Monoclinic Ba2CdAl2O6 from first principles

This crystal was modelled from Ba2CdB2O6 (C2/m) by replacing B by Al.

How was it computed?
The geometry is from r2SCAN (500 eV cutoff) under symmetry constraints. Values from the hybrid HSE06 and PBEsol follow a separate relaxation.

Computing times, on virtual CPUs of a shared AMD EPYC server
Method | k-points | One run
r2SCAN | 5×5×4 | 71 s on 1 CPU
PBEsol | 5×5×4 | 33 s on 1 CPU
r2SCAN+D3(BJ)-ATM | 5×5×4 | 34 s on 1 CPU
HSE06 | 3×3×3 | 59 s on 1 CPU
HISS | 3×3×3 | 60 s on 1 CPU
One run is the wall time to compute the 11-atom cell from scratch, at fixed geometry with those k-points, plus any analysis of its bands, orbitals and charges, which differs between methods. Semilocal runs correct the energies, forces and stresses of HSE06 and HISS for a coarse k-mesh, and a single run's time leaves them out.

A machine-learned potential finds that this structure, once disturbed, distorts and gains at least 171 meV per atom. The HSE06 k-mesh is coarse, which can put its gap about 0.05 eV off.

Where are the atoms?
data_Ba2CdAl2O6
_symmetry_space_group_name_H-M 'C2/m'
_symmetry_Int_Tables_number 12
_cell_length_a 10.096
_cell_length_b 5.909
_cell_length_c 6.43
_cell_angle_alpha 90
_cell_angle_beta 115.68
_cell_angle_gamma 90
loop_
_atom_site_label
_atom_site_fract_x
_atom_site_fract_y
_atom_site_fract_z
Al1 0.4383 0 0.2398
O1 0.2539 0 0.1288
O2 0.041 0.2597 0.2931
Cd1 0 0 0
Ba1 0.2032 0 0.6648

What is known of its stability?
At 0 K, r2SCAN finds no imaginary vibration at the zone centre, though PBEsol finds it unstable, with imaginary vibration at the zone centre (down to 48i cm⁻¹).

What does the calculation predict?
Band gap (eV): r2SCAN gives 2.75, HSE06 gives 3.61, PBEsol gives 2.03
Formation energy (eV/atom): r2SCAN gives −2.582, HSE06 gives −2.405, PBEsol gives −2.378
Volume per atom (Å³): r2SCAN gives 15.71, HSE06 gives 15.75, PBEsol gives 15.39
Mean static permittivity: r2SCAN gives 18.1, PBEsol gives 25.0

In r2SCAN the gap is nearly direct; the valence edge is mainly O p; the conduction edge is mainly Ba s, O s and Al s. The hybrid HISS in a DFT program disagrees on the band gap, giving 4.54 eV.